Relaxed structures: C16H12N8S2

In C16H12N8S2, every S atom was replaced by O, Se or Te. Each began in the structure of C16H12N8S2, and the atoms and the lattice relaxed within its symmetry.

C16H12N8S2 (P-1), relaxed in HSE06+D3 (VASP):
{"group": "P-1", "cell": {"a": 5.439, "b": 7.8, "c": 9.751, "alpha": 91.1, "beta": 93.58, "gamma": 104.72}, "sites": [["C", "2i", 0.0023, 0.9211, 0.7478], ["C", "2i", 0.1695, 0.8326, 0.5466], ["C", "2i", 0.2013, 0.9438, 0.6622], ["C", "2i", 0.2156, 0.2138, 0.2827], ["C", "2i", 0.2297, 0.3223, 0.4002], ["C", "2i", 0.2932, 0.7299, 0.0393], ["C", "2i", 0.4587, 0.4684, 0.4345], ["C", "2i", 0.4881, 0.3932, 0.7876], ["H", "2i", 0.0174, 0.0085, 0.8373], ["H", "2i", 0.1596, 0.7729, 0.9704], ["H", "2i", 0.2093, 0.4079, 0.6444], ["H", "2i", 0.3178, 0.8471, 0.4751], ["H", "2i", 0.37, 0.2352, 0.2152], ["H", "2i", 0.3765, 0.0457, 0.6844], ["N", "2i", 0.0391, 0.2965, 0.4845], ["N", "2i", 0.3395, 0.316, 0.8815], ["N", "2i", 0.3963, 0.4649, 0.6752], ["N", "2i", 0.4676, 0.2456, 0.9801], ["S", "2i", 0.1997, 0.6161, 0.1834]]}

C16H12N8S2 (P-1), relaxed in rVV10 (our DFT code):
{"group": "P-1", "cell": {"a": 5.382, "b": 7.61, "c": 9.737, "alpha": 92.88, "beta": 93.3, "gamma": 103.13}, "sites": [["C", "2i", 0.0175, 0.9288, 0.7531], ["C", "2i", 0.1755, 0.8359, 0.5429], ["C", "2i", 0.204, 0.2064, 0.2775], ["C", "2i", 0.2138, 0.9491, 0.6631], ["C", "2i", 0.2249, 0.3188, 0.3993], ["C", "2i", 0.2758, 0.729, 0.0372], ["C", "2i", 0.4557, 0.4658, 0.4335], ["C", "2i", 0.4971, 0.3984, 0.7904], ["H", "2i", 0.038, 0.019, 0.8456], ["H", "2i", 0.1383, 0.7728, 0.9688], ["H", "2i", 0.2111, 0.4103, 0.6464], ["H", "2i", 0.3203, 0.8495, 0.4676], ["H", "2i", 0.356, 0.2253, 0.2067], ["H", "2i", 0.3914, 0.0511, 0.6856], ["N", "2i", 0.0366, 0.2947, 0.4885], ["N", "2i", 0.348, 0.3209, 0.8848], ["N", "2i", 0.4003, 0.4703, 0.678], ["N", "2i", 0.4815, 0.2477, 0.9831], ["S", "2i", 0.1815, 0.6127, 0.1819]]}

C16H12N8S2 (P-1), relaxed in r2SCAN+D3(BJ) (our DFT code):
{"group": "P-1", "cell": {"a": 5.38, "b": 7.617, "c": 9.704, "alpha": 92.88, "beta": 93.38, "gamma": 103.45}, "sites": [["C", "2i", 0.0141, 0.9279, 0.7525], ["C", "2i", 0.1726, 0.835, 0.5439], ["C", "2i", 0.2063, 0.2072, 0.2783], ["C", "2i", 0.2102, 0.9483, 0.6635], ["C", "2i", 0.226, 0.3191, 0.3996], ["C", "2i", 0.2779, 0.7268, 0.0403], ["C", "2i", 0.4563, 0.4658, 0.4338], ["C", "2i", 0.496, 0.3994, 0.7887], ["H", "2i", 0.0342, 0.0176, 0.8447], ["H", "2i", 0.1411, 0.7701, 0.9722], ["H", "2i", 0.2121, 0.4109, 0.6452], ["H", "2i", 0.3174, 0.8482, 0.4695], ["H", "2i", 0.3585, 0.2268, 0.2086], ["H", "2i", 0.3869, 0.0502, 0.6861], ["N", "2i", 0.0384, 0.2951, 0.4876], ["N", "2i", 0.3484, 0.3213, 0.8825], ["N", "2i", 0.3998, 0.4711, 0.677], ["N", "2i", 0.4807, 0.2489, 0.9796], ["S", "2i", 0.1855, 0.6104, 0.1838]]}

C16H12N8S2 (P-1), relaxed in r2SCAN+D3(BJ)-ATM (our DFT code):
{"group": "P-1", "cell": {"a": 5.393, "b": 7.706, "c": 9.731, "alpha": 92.9, "beta": 93.48, "gamma": 103.84}, "sites": [["C", "2i", 0.0097, 0.9273, 0.7531], ["C", "2i", 0.1712, 0.8356, 0.5463], ["C", "2i", 0.2067, 0.9487, 0.6651], ["C", "2i", 0.2097, 0.2081, 0.2783], ["C", "2i", 0.2276, 0.3192, 0.3989], ["C", "2i", 0.2834, 0.7248, 0.0418], ["C", "2i", 0.4573, 0.4657, 0.4339], ["C", "2i", 0.4925, 0.4003, 0.7875], ["H", "2i", 0.0282, 0.0162, 0.8448], ["H", "2i", 0.1476, 0.7678, 0.9738], ["H", "2i", 0.2102, 0.4112, 0.6435], ["H", "2i", 0.3172, 0.8491, 0.473], ["H", "2i", 0.3625, 0.2285, 0.2094], ["H", "2i", 0.3825, 0.051, 0.688], ["N", "2i", 0.0388, 0.2947, 0.4857], ["N", "2i", 0.3442, 0.3227, 0.8806], ["N", "2i", 0.3976, 0.4716, 0.6761], ["N", "2i", 0.4754, 0.2511, 0.9775], ["S", "2i", 0.1898, 0.6093, 0.1847]]}

C16H12N8O2 (P-1), relaxed in rVV10 (our DFT code):
{"group": "P-1", "cell": {"a": 5.337, "b": 7.451, "c": 9.321, "alpha": 93.03, "beta": 92.04, "gamma": 101.29}, "sites": [["C", "2i", 0.0264, 0.911, 0.7664], ["C", "2i", 0.1712, 0.8305, 0.536], ["C", "2i", 0.1983, 0.2175, 0.2653], ["C", "2i", 0.2002, 0.6953, 0.0646], ["C", "2i", 0.2176, 0.9337, 0.6668], ["C", "2i", 0.2247, 0.3233, 0.3969], ["C", "2i", 0.4534, 0.4688, 0.4311], ["C", "2i", 0.4859, 0.6121, 0.1996], ["H", "2i", 0.0064, 0.7079, 0.0334], ["H", "2i", 0.055, 0.994, 0.8676], ["H", "2i", 0.2186, 0.4019, 0.6589], ["H", "2i", 0.3108, 0.8482, 0.4526], ["H", "2i", 0.3516, 0.2353, 0.1899], ["H", "2i", 0.3977, 0.0298, 0.6902], ["N", "2i", 0.0427, 0.2953, 0.4959], ["N", "2i", 0.3942, 0.3075, 0.9081], ["N", "2i", 0.4089, 0.4597, 0.6871], ["N", "2i", 0.4153, 0.7471, 0.0049], ["O", "2i", 0.2278, 0.609, 0.1907]]}

C16H12N8O2 (P-1), relaxed in r2SCAN+D3(BJ) (our DFT code):
{"group": "P-1", "cell": {"a": 5.323, "b": 7.509, "c": 9.265, "alpha": 93.68, "beta": 92.66, "gamma": 101.05}, "sites": [["C", "2i", 0.0267, 0.9091, 0.7679], ["C", "2i", 0.1653, 0.8282, 0.5365], ["C", "2i", 0.1961, 0.2193, 0.2636], ["C", "2i", 0.203, 0.6919, 0.0662], ["C", "2i", 0.2137, 0.932, 0.6675], ["C", "2i", 0.2247, 0.3243, 0.3962], ["C", "2i", 0.4531, 0.468, 0.431], ["C", "2i", 0.4859, 0.6072, 0.2008], ["H", "2i", 0.0105, 0.7053, 0.034], ["H", "2i", 0.0571, 0.9917, 0.8696], ["H", "2i", 0.2211, 0.4075, 0.6564], ["H", "2i", 0.3018, 0.8451, 0.4527], ["H", "2i", 0.3462, 0.2376, 0.1878], ["H", "2i", 0.3916, 0.0287, 0.6907], ["N", "2i", 0.0465, 0.2971, 0.4951], ["N", "2i", 0.3941, 0.3121, 0.9042], ["N", "2i", 0.41, 0.4651, 0.6865], ["N", "2i", 0.4174, 0.7435, 0.0092], ["O", "2i", 0.2305, 0.6048, 0.19]]}

C16H12N8O2 (P-1), relaxed in r2SCAN+D3(BJ)-ATM (our DFT code):
{"group": "P-1", "cell": {"a": 5.332, "b": 7.595, "c": 9.304, "alpha": 93.02, "beta": 93.22, "gamma": 101.98}, "sites": [["C", "2i", 0.026, 0.9097, 0.7675], ["C", "2i", 0.1691, 0.8295, 0.5403], ["C", "2i", 0.1968, 0.22, 0.2646], ["C", "2i", 0.2099, 0.6913, 0.0658], ["C", "2i", 0.2152, 0.9338, 0.6695], ["C", "2i", 0.2237, 0.3246, 0.3955], ["C", "2i", 0.4535, 0.4683, 0.4311], ["C", "2i", 0.4906, 0.6068, 0.2014], ["H", "2i", 0.018, 0.7052, 0.0328], ["H", "2i", 0.0544, 0.9925, 0.8678], ["H", "2i", 0.2175, 0.4074, 0.6542], ["H", "2i", 0.308, 0.8465, 0.4587], ["H", "2i", 0.3482, 0.2396, 0.1905], ["H", "2i", 0.3934, 0.0314, 0.6933], ["N", "2i", 0.0431, 0.2967, 0.492], ["N", "2i", 0.3881, 0.3138, 0.9035], ["N", "2i", 0.4071, 0.4648, 0.6852], ["N", "2i", 0.4248, 0.7417, 0.0093], ["O", "2i", 0.2356, 0.6051, 0.1899]]}

C16H12N8Se2 (P-1), relaxed in rVV10 (our DFT code):
{"group": "P-1", "cell": {"a": 5.542, "b": 7.59, "c": 9.839, "alpha": 92.23, "beta": 92.76, "gamma": 104.3}, "sites": [["C", "2i", 0.0142, 0.9273, 0.7484], ["C", "2i", 0.1685, 0.8334, 0.5414], ["C", "2i", 0.2057, 0.2068, 0.2818], ["C", "2i", 0.2078, 0.9465, 0.6598], ["C", "2i", 0.2281, 0.3194, 0.4015], ["C", "2i", 0.3131, 0.746, 0.0292], ["C", "2i", 0.4571, 0.466, 0.4345], ["C", "2i", 0.4884, 0.397, 0.7884], ["H", "2i", 0.0351, 0.0172, 0.8395], ["H", "2i", 0.2005, 0.7993, 0.9557], ["H", "2i", 0.2144, 0.4088, 0.6445], ["H", "2i", 0.311, 0.8462, 0.467], ["H", "2i", 0.3551, 0.2251, 0.2118], ["H", "2i", 0.384, 0.0478, 0.6817], ["N", "2i", 0.0424, 0.2961, 0.4894], ["N", "2i", 0.3366, 0.3179, 0.88], ["N", "2i", 0.399, 0.469, 0.6761], ["N", "2i", 0.4497, 0.2389, 0.9803], ["Se", "2i", 0.1717, 0.6156, 0.1791]]}

C16H12N8Se2 (P-1), relaxed in r2SCAN+D3(BJ)-ATM (our DFT code):
{"group": "P-1", "cell": {"a": 5.557, "b": 7.692, "c": 9.825, "alpha": 92.27, "beta": 92.83, "gamma": 104.96}, "sites": [["C", "2i", 0.0022, 0.926, 0.7493], ["C", "2i", 0.1625, 0.8338, 0.5461], ["C", "2i", 0.1973, 0.9464, 0.6632], ["C", "2i", 0.2151, 0.2083, 0.2822], ["C", "2i", 0.2326, 0.3194, 0.4007], ["C", "2i", 0.3195, 0.7416, 0.0349], ["C", "2i", 0.4593, 0.4661, 0.4347], ["C", "2i", 0.4836, 0.3979, 0.7853], ["H", "2i", 0.02, 0.0143, 0.8399], ["H", "2i", 0.2072, 0.7932, 0.962], ["H", "2i", 0.2132, 0.4087, 0.6419], ["H", "2i", 0.3071, 0.847, 0.474], ["H", "2i", 0.3664, 0.2284, 0.2147], ["H", "2i", 0.3715, 0.048, 0.686], ["N", "2i", 0.0455, 0.2956, 0.4858], ["N", "2i", 0.3328, 0.3179, 0.8757], ["N", "2i", 0.3958, 0.4693, 0.6742], ["N", "2i", 0.4448, 0.2411, 0.9743], ["Se", "2i", 0.1821, 0.6121, 0.1825]]}

C16H12N8Te2 (P-1), relaxed in rVV10 (our DFT code):
{"group": "P-1", "cell": {"a": 5.809, "b": 7.67, "c": 9.991, "alpha": 90.14, "beta": 92.3, "gamma": 106.89}, "sites": [["C", "2i", 0.005, 0.9202, 0.7426], ["C", "2i", 0.1581, 0.8307, 0.5424], ["C", "2i", 0.1962, 0.9409, 0.6575], ["C", "2i", 0.2122, 0.2119, 0.2881], ["C", "2i", 0.2343, 0.3217, 0.4039], ["C", "2i", 0.3645, 0.764, 0.0152], ["C", "2i", 0.4599, 0.4682, 0.4357], ["C", "2i", 0.4767, 0.3902, 0.7861], ["H", "2i", 0.0252, 0.0057, 0.832], ["H", "2i", 0.2174, 0.4012, 0.6424], ["H", "2i", 0.2859, 0.8249, 0.9338], ["H", "2i", 0.2996, 0.8447, 0.4709], ["H", "2i", 0.3603, 0.2317, 0.2211], ["H", "2i", 0.3703, 0.0409, 0.6794], ["N", "2i", 0.0501, 0.2972, 0.4884], ["N", "2i", 0.3214, 0.31, 0.8764], ["N", "2i", 0.396, 0.4608, 0.6731], ["N", "2i", 0.4094, 0.2297, 0.9813], ["Te", "2i", 0.1656, 0.6235, 0.1737]]}

C16H12N8Te2 (P-1), relaxed in r2SCAN+D3(BJ) (our DFT code):
{"group": "P-1", "cell": {"a": 5.812, "b": 7.693, "c": 9.94, "alpha": 91.07, "beta": 91.96, "gamma": 106.7}, "sites": [["C", "2i", 0.0072, 0.0802, 0.2542], ["C", "2i", 0.1493, 0.8302, 0.5461], ["C", "2i", 0.1843, 0.94, 0.6617], ["C", "2i", 0.2216, 0.2114, 0.2866], ["C", "2i", 0.2397, 0.3208, 0.4029], ["C", "2i", 0.3683, 0.7632, 0.0234], ["C", "2i", 0.4619, 0.4674, 0.4357], ["C", "2i", 0.4743, 0.3923, 0.7833], ["H", "2i", 0.0109, 0.0046, 0.8359], ["H", "2i", 0.2185, 0.4028, 0.6408], ["H", "2i", 0.2908, 0.8253, 0.9438], ["H", "2i", 0.2914, 0.8438, 0.4754], ["H", "2i", 0.356, 0.0395, 0.6847], ["H", "2i", 0.3708, 0.2316, 0.221], ["N", "2i", 0.0556, 0.2969, 0.4861], ["N", "2i", 0.3197, 0.309, 0.8711], ["N", "2i", 0.3944, 0.4635, 0.6722], ["N", "2i", 0.4065, 0.2281, 0.9729], ["Te", "2i", 0.1732, 0.6183, 0.1768]]}

C16H12N8Te2 (P-1), relaxed in r2SCAN+D3(BJ)-ATM (our DFT code):
{"group": "P-1", "cell": {"a": 5.843, "b": 7.751, "c": 9.966, "alpha": 90.91, "beta": 92.18, "gamma": 107.02}, "sites": [["C", "2i", 0.0088, 0.0814, 0.2545], ["C", "2i", 0.1471, 0.8301, 0.5468], ["C", "2i", 0.1818, 0.9397, 0.6618], ["C", "2i", 0.2222, 0.213, 0.2867], ["C", "2i", 0.2403, 0.3217, 0.4026], ["C", "2i", 0.3699, 0.7621, 0.0236], ["C", "2i", 0.4619, 0.4679, 0.4358], ["C", "2i", 0.4742, 0.3918, 0.7826], ["H", "2i", 0.0093, 0.0031, 0.8351], ["H", "2i", 0.2193, 0.4023, 0.6402], ["H", "2i", 0.2886, 0.8442, 0.4766], ["H", "2i", 0.293, 0.8234, 0.9437], ["H", "2i", 0.3527, 0.0396, 0.6846], ["H", "2i", 0.3707, 0.2339, 0.2214], ["N", "2i", 0.057, 0.2972, 0.4853], ["N", "2i", 0.32, 0.3094, 0.8703], ["N", "2i", 0.3949, 0.4625, 0.6716], ["N", "2i", 0.406, 0.2294, 0.9724], ["Te", "2i", 0.1752, 0.6191, 0.1771]]}
